Relaxed structures: CoAl3

In CoAl3, every Co atom was replaced by Cu, Mo or Pt. Each began in the structure of CoAl3, and the atoms and the lattice relaxed within its symmetry.

MoAl3 (P4/mmm), unstable to distortion according to a learned potential, relaxed in r2SCAN (our DFT code):
{"group": "P4/mmm", "cell": {"a": 2.747, "c": 8.242}, "sites": [["Al", "1b", 0, 0, 0.5], ["Al", "2h", 0.5, 0.5, 0.2444], ["Mo", "1a", 0, 0, 0]]}

MoAl3 (P4/mmm), unstable to distortion according to a learned potential, relaxed in PBEsol (VASP):
{"group": "P4/mmm", "cell": {"a": 2.745, "c": 8.249}, "sites": [["Al", "1b", 0, 0, 0.5], ["Al", "2h", 0.5, 0.5, 0.2423], ["Mo", "1a", 0, 0, 0]]}

PtAl3 (P4/mmm), relaxed in r2SCAN (our DFT code):
{"group": "P4/mmm", "cell": {"a": 2.819, "c": 7.683}, "sites": [["Al", "1b", 0, 0, 0.5], ["Al", "2h", 0.5, 0.5, 0.2316], ["Pt", "1a", 0, 0, 0]]}

PtAl3 (P4/mmm), relaxed in PBEsol (VASP):
{"group": "P4/mmm", "cell": {"a": 2.822, "c": 7.683}, "sites": [["Al", "1b", 0, 0, 0.5], ["Al", "2h", 0.5, 0.5, 0.2302], ["Pt", "1a", 0, 0, 0]]}

MoAl3 (P4/mmm), held on the lattice of CoAl3, relaxed in r2SCAN (our DFT code):
{"group": "P4/mmm", "cell": {"a": 2.728, "c": 7.405}, "sites": [["Al", "1b", 0, 0, 0.5], ["Al", "2h", 0.5, 0.5, 0.2519], ["Mo", "1a", 0, 0, 0]]}

MoAl3 (P4/mmm), held on the lattice of CoAl3, relaxed in PBEsol (VASP):
{"group": "P4/mmm", "cell": {"a": 2.731, "c": 7.443}, "sites": [["Al", "1b", 0, 0, 0.5], ["Al", "2h", 0.5, 0.5, 0.2496], ["Mo", "1a", 0, 0, 0]]}
